Relaxed structures: BP

Biaxial strain was applied to BP in the (111) plane. Positive strain is tensile. The atoms and the rest of the lattice relaxed, so that the only stress is the imposed one.

BP (F-43m), relaxed in PBEsol+D3(BJ) (VASP):
{"group": "F-43m", "cell": {"a": 4.489}, "sites": [["B", "4a", 0, 0, 0], ["P", "4c", 0.25, 0.25, 0.25]]}

BP (F-43m), relaxed in PBE+D3(BJ) (SIESTA):
{"group": "F-43m", "cell": {"a": 4.541}, "sites": [["B", "4a", 0, 0, 0], ["P", "4d", 0.25, 0.25, 0.75]]}

BP (F-43m), -1.5% biaxial strain in the (111) plane, relaxed in PBEsol (GPAW):
{"group": "R3m", "cell": {"a": 3.15, "c": 7.86}, "sites": [["B", "3a", 0, 0, 0.0006], ["P", "3a", 0, 0, 0.2494]]}

BP (F-43m), -1.5% biaxial strain in the (111) plane, relaxed in PBEsol+D3(BJ) (VASP):
{"group": "R3m", "cell": {"a": 3.127, "c": 7.801}, "sites": [["B", "3a", 0, 0, 0.0006], ["P", "3a", 0, 0, 0.2494]]}

BP (F-43m), -1.5% biaxial strain in the (111) plane, relaxed in PBE+D3(BJ) (SIESTA):
{"group": "R3m", "cell": {"a": 3.163, "c": 7.889}, "sites": [["B", "3a", 0, 0, 0.9994], ["P", "3a", 0, 0, 0.7506]]}

BP (F-43m), -3% biaxial strain in the (111) plane, relaxed in PBEsol (GPAW):
{"group": "R3m", "cell": {"a": 3.102, "c": 7.888}, "sites": [["B", "3a", 0, 0, 0.9987], ["P", "3a", 0, 0, 0.7513]]}

BP (F-43m), -3% biaxial strain in the (111) plane, relaxed in PBEsol+D3(BJ) (VASP):
{"group": "R3m", "cell": {"a": 3.079, "c": 7.828}, "sites": [["B", "3a", 0, 0, 0.0013], ["P", "3a", 0, 0, 0.2487]]}

BP (F-43m), -3% biaxial strain in the (111) plane, relaxed in PBE+D3(BJ) (SIESTA):
{"group": "R3m", "cell": {"a": 3.115, "c": 7.913}, "sites": [["B", "3a", 0, 0, 0.9987], ["P", "3a", 0, 0, 0.7513]]}

BP (F-43m), -4.5% biaxial strain in the (111) plane, relaxed in PBEsol (GPAW):
{"group": "R3m", "cell": {"a": 3.054, "c": 7.918}, "sites": [["B", "3a", 0, 0, 0.998], ["P", "3a", 0, 0, 0.752]]}

BP (F-43m), -4.5% biaxial strain in the (111) plane, relaxed in PBEsol+D3(BJ) (VASP):
{"group": "R3m", "cell": {"a": 3.032, "c": 7.858}, "sites": [["B", "3a", 0, 0, 0.9979], ["P", "3a", 0, 0, 0.7521]]}

BP (F-43m), -4.5% biaxial strain in the (111) plane, relaxed in PBE+D3(BJ) (SIESTA):
{"group": "R3m", "cell": {"a": 3.067, "c": 7.941}, "sites": [["B", "3a", 0, 0, 0.9979], ["P", "3a", 0, 0, 0.7521]]}

BP (F-43m), -4.5% biaxial strain in the (111) plane, other dimensions held, relaxed in PBEsol (GPAW):
{"group": "R3m", "cell": {"a": 3.054, "c": 7.833}, "sites": [["B", "3a", 0, 0, 0.9983], ["P", "3a", 0, 0, 0.7517]]}

BP (F-43m), -4.5% biaxial strain in the (111) plane, other dimensions held, relaxed in PBEsol+D3(BJ) (VASP):
{"group": "R3m", "cell": {"a": 3.032, "c": 7.776}, "sites": [["B", "3a", 0, 0, 0.9982], ["P", "3a", 0, 0, 0.7518]]}

BP (F-43m), -4.5% biaxial strain in the (111) plane, other dimensions held, relaxed in PBE+D3(BJ) (SIESTA):
{"group": "R3m", "cell": {"a": 3.067, "c": 7.866}, "sites": [["B", "3a", 0, 0, 0.9982], ["P", "3a", 0, 0, 0.7518]]}
